Orthorhombic Mn4Fe2SiGe5 from first principles

This crystal was modelled from Mn2FeGe3 (Cmmm) by replacing 16.7% of the Ge by Si in an ordered pattern.

The DFT code relaxed the cell in r2SCAN, with the DFT code's soft PAW datasets, plane waves to 500 eV, Gaussian smearing of 0.1 eV. A copy was also relaxed with PBEsol and the machine-learned potential SevenNet-0.

Computing times, on virtual CPUs of a shared Intel Xeon server
Method | k-points | One run
r2SCAN | 7×7×7 | 3.5 min on 8 CPUs
PBEsol | 7×7×7 | 4.9 min on 4 CPUs
SevenNet-0 | n/a | under 1 s on 1 CPU
PBEsol+DMFT (w2dynamics) | 8×8×8 | not given
One run is the wall time to compute the 12-atom cell from scratch, at fixed geometry with those k-points, plus any analysis of its bands, orbitals and charges, which differs between methods. DMFT's k-points and times are for primitive cells, which can have fewer atoms, and one run covers its bands and all the iterations of its loop.

r2SCAN tends to overstate a metal's moments. The formation energy's elemental references include antiferromagnetic fcc Mn. Bulk Mn4Fe2SiGe5 was computed with parallel spins. At its relaxed geometry under PBEsol, the lower of two antiparallel starts ends within 15 meV per magnetic atom, so the true order is left open. That test may not hold for r2SCAN, which finds much larger moments.

The crystal is orthorhombic, Immm (No. 71), with a = 5.023 Å, b = 8.210 Å, c = 8.542 Å. Its sites are Mn 8m (0.252, 0, 0.247); Fe 2a (0, 0, 0), 2d (0, 1/2, 0); Si 2b (1/2, 0, 0); Ge 2c (0, 0, 1/2), 8l (0, 0.250, 0.166).

Method | Formation energy (eV/atom) | Spin moment per atom (μB) | Volume per atom (Å³) | Bulk modulus (GPa)
r2SCAN | −0.094 | 1.02 | 14.68 | n/a
PBEsol | −0.211 | 0.87 | 14.13 | n/a
SevenNet-0 | −0.171 | n/a | 14.83 | 134

It has no band gap in r2SCAN, and the states at the Fermi level are mainly Mn d and Fe d. Dynamical mean-field theory (PBEsol+DMFT in w2dynamics; U = 6.6 eV and J = 0.82 eV on Fe d; U = 6 eV and J = 0.76 eV on Mn d) describes the paramagnet at 600 K. Such results depend on U and J. The paramagnet is a bad metal, in which d electrons of Mn scatter too strongly to form quasiparticles, so it has no mass enhancement. It has unscreened d moments of up to 1.8 μB.

At 0 K, r2SCAN finds no imaginary vibration at the zone centre, though SevenNet-0 finds it unstable, with imaginary vibration at the zone centre (down to 89i cm⁻¹). Its r2SCAN energy of mixing from Mn2FeGe3 and Mn2FeSi3 in the Cmmm structure is +15 meV/atom.